Relaxed structures: In5PAs2Sb2

In In5PAs2Sb2, every As atom was replaced by N or Bi. Each began in the structure of In5PAs2Sb2, and the atoms and the lattice relaxed within its symmetry.

In5PAs2Sb2 (C2/m), relaxed in PBEsol (our DFT code):
{"group": "C2/m", "cell": {"a": 13.563, "b": 3.99, "c": 10.424, "beta": 121.51}, "sites": [["As", "4i", 0.1928, 0.5, 0.3083], ["In", "2b", 0, 0.5, 0], ["In", "4i", 0.0967, 0, 0.4164], ["In", "4i", 0.2049, 0.5, 0.7654], ["P", "2d", 0, 0.5, 0.5], ["Sb", "4i", 0.1095, 0, 0.8982]]}

In5PAs2Sb2 (C2/m), relaxed in vdW-DF-cx (SIESTA):
{"group": "C2/m", "cell": {"a": 13.76, "b": 4.051, "c": 10.474, "beta": 121.23}, "sites": [["As", "4i", 0.1947, 0.5, 0.3087], ["In", "2b", 0, 0.5, 0], ["In", "4i", 0.0967, 0, 0.4156], ["In", "4i", 0.2045, 0.5, 0.7677], ["P", "2d", 0, 0.5, 0.5], ["Sb", "4i", 0.1074, 0, 0.897]]}

In5PN2Sb2 (C2/m), unstable to distortion according to a learned potential, relaxed in r2SCAN (our DFT code) (doubtful: it relaxed to a cell whose proportions differ from the given one's by over 8%):
{"group": "C2/m", "cell": {"a": 13.313, "b": 3.642, "c": 9.922, "beta": 121.59}, "sites": [["In", "2b", 0, 0.5, 0], ["In", "4i", 0.1181, 0, 0.414], ["In", "4i", 0.2284, 0.5, 0.7475], ["N", "4i", 0.2179, 0.5, 0.3453], ["P", "2d", 0, 0.5, 0.5], ["Sb", "4i", 0.1093, 0, 0.8921]]}

In5PN2Sb2 (C2/m), unstable to distortion according to a learned potential, relaxed in HSE06 (our DFT code):
{"group": "C2/m", "cell": {"a": 13.843, "b": 3.454, "c": 10.226, "beta": 124.08}, "sites": [["In", "2b", 0, 0.5, 0], ["In", "4i", 0.1206, 0, 0.4043], ["In", "4i", 0.228, 0.5, 0.745], ["N", "4i", 0.2188, 0.5, 0.3487], ["P", "2d", 0, 0.5, 0.5], ["Sb", "4i", 0.1131, 0, 0.8918]]}

In5PN2Sb2 (C2/m), unstable to distortion according to a learned potential, relaxed in HISS (our DFT code) (doubtful: it relaxed to a cell whose proportions differ from the given one's by over 8%):
{"group": "C2/m", "cell": {"a": 13.205, "b": 3.608, "c": 9.844, "beta": 121.76}, "sites": [["In", "2b", 0, 0.5, 0], ["In", "4i", 0.1168, 0, 0.415], ["In", "4i", 0.2293, 0.5, 0.7463], ["N", "4i", 0.2193, 0.5, 0.3457], ["P", "2d", 0, 0.5, 0.5], ["Sb", "4i", 0.1102, 0, 0.8927]]}

In5PN2Sb2 (C2/m), unstable to distortion according to a learned potential, relaxed in vdW-DF-cx (SIESTA):
{"group": "C2/m", "cell": {"a": 14.152, "b": 3.443, "c": 10.387, "beta": 125.07}, "sites": [["In", "2b", 0, 0.5, 0], ["In", "4i", 0.1206, 0, 0.4036], ["In", "4i", 0.23, 0.5, 0.7482], ["N", "4i", 0.2152, 0.5, 0.3463], ["P", "2d", 0, 0.5, 0.5], ["Sb", "4i", 0.1136, 0, 0.8894]]}

In5PBi2Sb2 (C2/m), relaxed in r2SCAN (our DFT code):
{"group": "C2/m", "cell": {"a": 15.698, "b": 4.23, "c": 9.835, "beta": 119.8}, "sites": [["Bi", "4i", 0.2246, 0.5, 0.3564], ["In", "2b", 0, 0.5, 0], ["In", "4i", 0.0592, 0, 0.389], ["In", "4i", 0.1767, 0.5, 0.7783], ["P", "2d", 0, 0.5, 0.5], ["Sb", "4i", 0.1099, 0, 0.9284]]}

In5PBi2Sb2 (C2/m), relaxed in HSE06 (our DFT code):
{"group": "C2/m", "cell": {"a": 16.503, "b": 4.301, "c": 9.574, "beta": 122.0}, "sites": [["Bi", "4i", 0.2332, 0.5, 0.369], ["In", "2b", 0, 0.5, 0], ["In", "4i", 0.055, 0, 0.389], ["In", "4i", 0.1694, 0.5, 0.7935], ["P", "2d", 0, 0.5, 0.5], ["Sb", "4i", 0.1132, 0, 0.9503]]}

In5PBi2Sb2 (C2/m), relaxed in vdW-DF-cx (SIESTA):
{"group": "C2/m", "cell": {"a": 15.682, "b": 4.159, "c": 9.727, "beta": 118.33}, "sites": [["Bi", "4i", 0.2145, 0.5, 0.348], ["In", "2b", 0, 0.5, 0], ["In", "4i", 0.0589, 0, 0.3745], ["In", "4i", 0.177, 0.5, 0.7711], ["P", "2d", 0, 0.5, 0.5], ["Sb", "4i", 0.1177, 0, 0.9387]]}
